Relaxed structures: Mg2Cd2SeTe3

In Mg2Cd2SeTe3, one Te atom in 12 (site 1 of 2) was replaced by P, Sb or I. All runs used one cell of 32 atoms, in which the atoms and the lattice relaxed.

P substituting for Te (site 1 of 2) in Mg2Cd2SeTe3 (Pmm2), 1 in 12, relaxed in r2SCAN (VASP):
32
Lattice="-8.9427 -0.0048 -6.3719 8.9427 -0.0048 -6.3719 0 -8.9673 -6.3788" pbc="T T T"
Mg -2.212 -6.889 -15.852
Mg 2.212 -6.889 -15.852
Cd -4.482 -4.484 -12.715
Cd 0 -4.517 -12.721
Cd 4.482 -4.484 -12.715
Te 0 -6.857 -11.148
Te -4.475 -6.806 -11.12
Te 4.475 -6.806 -11.12
Te 0 -2.176 -11.131
Mg -2.22 -6.862 -9.483
Mg 2.22 -6.862 -9.483
Mg -2.256 -2.109 -9.484
Mg 2.256 -2.109 -9.484
Te -6.705 -4.465 -8.069
Te 6.705 -4.465 -8.069
Te -2.173 -4.479 -8.004
Te 2.173 -4.479 -8.004
Se -2.195 -0.024 -7.99
Se 2.195 -0.024 -7.99
Cd 0 -8.928 -6.555
Cd -4.466 -0.027 -6.548
Cd 4.466 -0.027 -6.548
Cd 0 -0.293 -6.364
Cd 0 -4.182 -6.137
Te 0 -6.725 -4.783
Te -4.428 -2.183 -4.732
P 0 -2.156 -4.672
Te 4.428 -2.183 -4.732
Mg -2.044 -2.087 -3.246
Mg 2.044 -2.087 -3.246
Se -2.232 -0.023 -1.669
Se 2.232 -0.023 -1.669

P substituting for Te (site 1 of 2) in Mg2Cd2SeTe3 (Pmm2), 1 in 12, relaxed in PBEsol (VASP):
32
Lattice="-8.8771 -0.0079 -6.3358 8.8771 -0.0079 -6.3358 0 -8.9223 -6.3472" pbc="T T T"
Mg -2.194 -6.859 -15.765
Mg 2.194 -6.859 -15.765
Cd -4.45 -4.467 -12.652
Cd 0 -4.496 -12.657
Cd 4.45 -4.467 -12.652
Te -4.442 -6.774 -11.077
Te 0 -6.824 -11.11
Te 4.442 -6.774 -11.077
Te 0 -2.174 -11.083
Mg -2.202 -6.829 -9.433
Mg 2.202 -6.829 -9.433
Mg -2.238 -2.101 -9.427
Mg 2.238 -2.101 -9.427
Te -6.653 -4.441 -8.02
Te 6.653 -4.441 -8.02
Te -2.151 -4.462 -7.949
Te 2.151 -4.462 -7.949
Se -2.177 -0.027 -7.922
Se 2.177 -0.027 -7.922
Cd 0 -8.884 -6.516
Cd -4.433 -0.031 -6.501
Cd 4.433 -0.031 -6.501
Cd 0 -0.286 -6.327
Cd 0 -4.168 -6.108
Te 0 -6.687 -4.778
Te -4.396 -2.182 -4.719
Te 4.396 -2.182 -4.719
P 0 -2.15 -4.668
Mg -2.026 -2.073 -3.231
Mg 2.026 -2.073 -3.231
Se -2.218 -0.026 -1.64
Se 2.218 -0.026 -1.64

Sb substituting for Te (site 1 of 2) in Mg2Cd2SeTe3 (Pmm2), 1 in 12, relaxed in r2SCAN (VASP):
32
Lattice="-9.0147 -0.0056 -6.4152 9.0147 -0.0056 -6.4152 0 -9.0233 -6.4233" pbc="T T T"
Te 0 -6.804 -17.639
Mg -2.244 -6.906 -15.991
Mg 2.244 -6.906 -15.991
Se -2.253 -9.027 -14.528
Se 2.253 -9.027 -14.528
Cd -4.47 -9.019 -12.986
Cd 4.47 -9.019 -12.986
Cd 0 -4.551 -12.784
Cd -4.543 -4.526 -12.794
Cd 4.543 -4.526 -12.794
Te 0 -6.906 -11.218
Te -4.503 -6.84 -11.189
Te 4.503 -6.84 -11.189
Te 0 -2.201 -11.204
Mg -2.243 -6.923 -9.567
Mg 2.243 -6.923 -9.567
Mg -2.267 -2.123 -9.571
Mg 2.267 -2.123 -9.571
Mg -6.76 -2.109 -9.495
Mg 6.76 -2.109 -9.495
Te -6.75 -4.529 -8.068
Te -2.241 -4.521 -8.116
Te 2.241 -4.521 -8.116
Te 6.75 -4.529 -8.068
Se -2.274 -9.002 -8.041
Se 2.274 -9.002 -8.041
Cd 0 -9.003 -6.575
Cd 0 -0.152 -6.582
Cd 0 -4.38 -6.361
Te -4.48 -2.196 -4.784
Te 4.48 -2.196 -4.784
Sb 0 -2.18 -4.705

Sb substituting for Te (site 1 of 2) in Mg2Cd2SeTe3 (Pmm2), 1 in 12, relaxed in PBEsol (VASP):
32
Lattice="-8.9433 -0.006 -6.3823 8.9433 -0.006 -6.3823 0 -8.9728 -6.391" pbc="T T T"
Te 0 -6.759 -17.568
Mg -2.225 -6.865 -15.911
Mg 2.225 -6.865 -15.911
Se -6.688 -8.956 -14.357
Se -2.236 -8.975 -14.437
Se 2.236 -8.975 -14.437
Se 6.688 -8.956 -14.357
Cd -4.433 -8.969 -12.912
Cd 4.433 -8.969 -12.912
Cd -4.506 -4.503 -12.734
Cd 0 -4.53 -12.718
Cd 4.506 -4.503 -12.734
Te 0 -6.875 -11.184
Te 0 -2.197 -11.159
Te -4.465 -6.799 -11.146
Te 4.465 -6.799 -11.146
Mg -2.221 -6.888 -9.518
Mg 2.221 -6.888 -9.518
Mg -2.255 -2.112 -9.522
Mg 2.255 -2.112 -9.522
Mg -6.709 -2.092 -9.443
Mg 6.709 -2.092 -9.443
Te -2.221 -4.497 -8.067
Te 2.221 -4.497 -8.067
Te -6.698 -4.503 -8.018
Te 6.698 -4.503 -8.018
Cd 0 -0.152 -6.555
Cd 0 -8.956 -6.528
Cd 0 -4.355 -6.335
Te -4.439 -2.189 -4.777
Te 4.439 -2.189 -4.777
Sb 0 -2.168 -4.693

I substituting for Te (site 1 of 2) in Mg2Cd2SeTe3 (Pmm2), 1 in 12, relaxed in r2SCAN (VASP):
32
Lattice="-9.2226 0.0041 -6.3538 9.2226 0.0041 -6.3538 0 -9.0288 -6.348" pbc="T T T"
Te 0 -6.841 -17.342
Mg -2.356 -6.898 -15.806
Mg 2.356 -6.898 -15.806
Te -2.282 -4.513 -14.311
Te 2.282 -4.513 -14.311
Cd 0 -8.704 -13.218
Cd -4.589 -4.51 -12.648
Cd 0 -4.52 -12.602
Cd 4.589 -4.51 -12.648
Te -4.603 -6.84 -11.066
Te 4.603 -6.84 -11.066
Te 0 -6.871 -11.027
Te 0 -2.181 -11.02
Mg -2.316 -6.913 -9.468
Mg 2.316 -6.913 -9.468
Mg -2.329 -2.103 -9.47
Mg 2.329 -2.103 -9.47
Mg -6.845 -2.128 -9.377
Mg 6.845 -2.128 -9.377
Se -2.243 -9.023 -7.977
Se 2.243 -9.023 -7.977
Te -2.347 -4.505 -7.993
Te 2.347 -4.505 -7.993
Se -2.424 0.006 -8.001
Se 2.424 0.006 -8.001
Cd 0 -4.76 -6.489
Cd -4.686 0.003 -6.541
Cd 4.686 0.003 -6.541
Te -4.59 -2.182 -4.704
I 0 -2.199 -4.703
Te 4.59 -2.182 -4.704
Cd 0 -0.005 -0.125

I substituting for Te (site 1 of 2) in Mg2Cd2SeTe3 (Pmm2), 1 in 12, relaxed in PBEsol (VASP):
32
Lattice="-9.0925 0.0024 -6.3306 9.0925 0.0024 -6.3306 0 -9.024 -6.3272" pbc="T T T"
Te 0 -6.843 -17.32
Mg -2.309 -6.898 -15.752
Mg 2.309 -6.898 -15.752
Cd 0 -8.785 -13.029
Cd -4.581 -9.014 -12.831
Cd 4.581 -9.014 -12.831
Cd -4.527 -4.508 -12.597
Cd 0 -4.52 -12.569
Cd 4.527 -4.508 -12.597
Te -4.542 -6.838 -11.051
Te 4.542 -6.838 -11.051
Te 0 -6.857 -11.002
Te 0 -2.184 -11.026
Mg -2.296 -6.91 -9.421
Mg 2.296 -6.91 -9.421
Mg -2.286 -2.106 -9.446
Mg 2.286 -2.106 -9.446
Mg -6.737 -2.126 -9.33
Mg 6.737 -2.126 -9.33
Te -2.319 -4.499 -7.976
Te 2.319 -4.499 -7.976
Se -2.325 0 -7.958
Se 2.325 0 -7.958
Se -2.241 -9.016 -7.931
Se 2.241 -9.016 -7.931
Te -6.839 -4.521 -7.936
Te 6.839 -4.521 -7.936
Cd 0 -4.73 -6.457
Te -4.524 -2.175 -4.718
I 0 -2.19 -4.713
Te 4.524 -2.175 -4.718
Cd 0 -0.002 -0.13
